Relaxed structures: Nb3Sb

The amount of Pb in strained Nb3Sb was varied, by putting it in place of one Sb atom in cells of 32 and 16 atoms. In each cell the atoms and the lattice normal to the strained plane relaxed.

Pb substituting for Sb in Nb3Sb (P42/mmc), under -2.4% of biaxial strain in the (001) plane, 12.5% Pb, relaxed in LDA:
{"group": "Immm", "cell": {"a": 10.155, "b": 10.155, "c": 10.637}, "sites": [["Nb", "8l", 0, 0.2498, 0.3748], ["Nb", "8l", 0, 0.2523, 0.1257], ["Nb", "8m", 0.1237, 0, 0.2522], ["Nb", "8m", 0.1237, 0.5, 0.2501], ["Nb", "8n", 0.2476, 0.3728, 0.5], ["Nb", "8n", 0.2498, 0.3729, 0], ["Pb", "2a", 0, 0, 0], ["Sb", "2b", 0, 0.5, 0.5], ["Sb", "2c", 0, 0, 0.5], ["Sb", "2d", 0, 0.5, 0], ["Sb", "8k", 0.25, 0.25, 0.25]]}

Pb substituting for Sb in Nb3Sb (P42/mmc), under -2.4% of biaxial strain in the (001) plane, 25% Pb, relaxed in LDA:
{"group": "Fmmm", "cell": {"a": 10.155, "b": 10.155, "c": 10.672}, "sites": [["Nb", "16m", 0, 0.1236, 0.2517], ["Nb", "16n", 0.2479, 0, 0.3741], ["Nb", "16o", 0.1279, 0.2477, 0.5], ["Pb", "4a", 0, 0, 0], ["Sb", "4b", 0, 0, 0.5], ["Sb", "8f", 0.25, 0.25, 0.25]]}
